Computed properties of Cs2ZnO2 (I4/mmm)

This crystal was derived from Na2ZnO2 (I4/mmm) by replacing Na by Cs.

Structure relaxed by r2SCAN in the program VASP. Also run on that structure: the hybrid HSE06 (VASP). Relaxed separately: PBEsol (VASP).

Computing times, on virtual CPUs of a shared AMD EPYC server
Method | k-points | One run
r2SCAN (VASP) | 6×6×6 | 2.9 min on 1 CPU
PBEsol (VASP) | 6×6×6 | 38 s on 1 CPU
mBJ (VASP) | 6×6×6 | 3.2 min on 1 CPU
OFR2 (VASP) | 6×6×6 | 9.9 min on 2 CPUs
HSE06 (VASP) | 4×4×4 | 3.8 min on 4 CPUs
DD-r2SCANH (VASP) | 4×4×4 | 3.3 min on 4 CPUs
One run is the wall time to compute the 5-atom cell from scratch, at fixed geometry with those k-points, plus any analysis of its bands, orbitals and charges, which differs between methods. One run of DD-r2SCANH (VASP) leaves out the run for its permittivity.

For the thermal conductivity, force constants were fitted to randomly displaced supercells, with k-meshes of their own, for the phonons' Boltzmann equation with three-phonon, four-phonon and isotope scattering. The crystal is perfect, ordered and at its 0 K volume, and conduction and scattering by electrons are left out. With r2SCAN or PBEsol, half of about 90 measured crystals came within a fifth and nine in ten within a factor of 2, not counting the softest and most anharmonic, for which no value is given. Heat that tunnels between modes is added, by Wigner's formula. Where no program gave Born charges under r2SCAN, PBEsol's were used, which in eleven tests changed a value by up to 4%. Where vibrations are sensitive to thermal motion, as here, PBEsol has typically come out a sixth too low.

Tetragonal, I4/mmm (No. 139), with a = 4.414 Å, c = 13.849 Å
O 4e (0, 0, 0.1265)
Cs 4e (0, 0, 0.3394)
Zn 2a (0, 0, 0)

Property | r2SCAN | HSE06 | PBEsol
Band gap (eV) | 2.49 | 3.42 | 2.05
Formation energy (eV/atom) | −1.418 | n/a | −1.314
Volume per atom (Å³) | 26.98 | n/a | 26.12
Mean lattice thermal conductivity at 300 K (W/(m K)) | 1.11 | n/a | 0.98

In r2SCAN the gap is indirect; the valence edge is mainly O p; the conduction edge is mainly O p and Zn d. The hybrid DD-r2SCANH in the program VASP disagrees on the band gap, giving 4.87 eV. Local-orbital PBEsol+D3(BJ) in the program SIESTA disagrees on the volume per atom, giving 23.90 Å³.

At 0 K, PBEsol finds no imaginary vibration at the zone centre.